Hexagonal Ti4SbN2S from first principles

This crystal was built from Ti4AsN2S (P-6m2) by replacing As by Sb.

The geometry is from r2SCAN (our DFT code, 500 eV cutoff) under symmetry constraints. Values from the hybrid HSE06 (our DFT code) and PBEsol (our DFT code) follow a separate relaxation.

Computing times, on virtual CPUs of a shared Intel Xeon server
Method | k-points | One run
r2SCAN (our DFT code) | 13×13×3 | 70 s on 1 CPU
PBEsol (our DFT code) | 13×13×3 | 58 s on 1 CPU
SCAN (VASP) | 13×13×3 | not given
HSE06 (our DFT code) | 11×11×3 | 1.8 min on 4 CPUs
HSE12s (our DFT code) | 11×11×3 | 2.3 min on 4 CPUs
One run is the wall time to compute the 8-atom cell from scratch, at fixed geometry with those k-points, plus any analysis of its bands, orbitals and charges, which differs between methods.

The formation energy's elemental references include the S8 molecule. The resistivity is only the part that phonons cause in a perfect, ordered crystal, by the Boltzmann equation with harmonic phonons and no thermal expansion. In tests, half of 74 compounds measured 1.1 to 2 times r2SCAN's value, or 1.2 to 2.1 times PBEsol's, in part from their defects. A quarter measured more, carbides often several times as much, and a few about a third less than was computed. The mean over directions is the inverse of the mean conductivity, and is near a polycrystal's value. HSE06 tends to make a metal's bands too wide and its moments too large, so a GGA is often nearer to measurement.

The crystal is hexagonal (P-6m2). Its primitive cell in POSCAR format:
Ti4SbN2S
1.0
3.2255 0 0
-1.6128 2.7934 0
0 0 11.8158
N S Ti Sb
2 1 4 1
Direct
0.6667 0.3333 0.2683
0.6667 0.3333 0.7317
0.3333 0.6667 0.5
0 0 0.3559
0 0 0.6441
0.3333 0.6667 0.1828
0.3333 0.6667 0.8172
0 0 0

Formation energy (eV/atom): r2SCAN gives −1.470, HSE06 gives −1.409, PBEsol gives −1.485
Volume per atom (Å³): r2SCAN gives 13.31, HSE06 gives 13.06, PBEsol gives 12.94
Resistivity from phonons at 300 K (mean over directions), in μΩ cm: r2SCAN gives 32.9, PBEsol gives 28.4
Bulk modulus (GPa): PBEsol gives 175

It has no band gap in r2SCAN, and the states at the Fermi level are mainly Ti d. It has none in HSE06 or HSE12s either.

At 0 K, r2SCAN finds no imaginary vibration in a supercell of 400 atoms.